Crystal record: InCuSc2O4 (P-6m2)

This crystal was modelled from InCuGa2O4 (P-6m2; itself made from CuGaO2 by substitution) by replacing Ga by Sc.

Method
Structure relaxed by PBE in a DFT program. Relaxed separately: the machine-learned potential MACE-MPA-0 and r2SCAN.

Computing times, on virtual CPUs of a shared Intel Xeon (Granite Rapids) server
Method | k-points | One run
PBE | 10×10×2 | 28 s on 1 CPU
r2SCAN | 10×10×2 | 27 s on 1 CPU
MACE-MPA-0 | n/a | under 1 s on 1 CPU
One run is the wall time to compute the 8-atom cell from scratch, at fixed geometry with those k-points, plus any analysis of its bands, orbitals and charges, which differs between methods.

Structure
data_InCuSc2O4
_symmetry_space_group_name_H-M 'P-6m2'
_symmetry_Int_Tables_number 187
_cell_length_a 3.213
_cell_length_b 3.213
_cell_length_c 12.413
_cell_angle_alpha 90
_cell_angle_beta 90
_cell_angle_gamma 120
loop_
_atom_site_label
_atom_site_fract_x
_atom_site_fract_y
_atom_site_fract_z
O1 0.3333 0.6667 0.1839
O2 0.6667 0.3333 0.3518
Cu1 0.6667 0.3333 0.5
Sc1 0 0 0.2688
In1 0.3333 0.6667 0

Sc has 6 O at 2.12 to 2.13 Å.

Properties
Property | PBE | MACE-MPA-0 | r2SCAN
Formation energy (eV/atom) | −2.402 | −2.557 | −2.656
Volume per atom (Å³) | 13.87 | 13.82 | 13.50
Bulk modulus (GPa) | 121 | 132 | 138
Shear modulus (GPa) | 53 | 53 | 59
Debye temperature from elasticity (K) | 454 | 453 | 474
Highest TO phonon at Γ (cm⁻¹) | 683 | 697 | 718

It has no band gap in PBE.

Stability
At 0 K, PBE finds no imaginary vibration at the zone centre.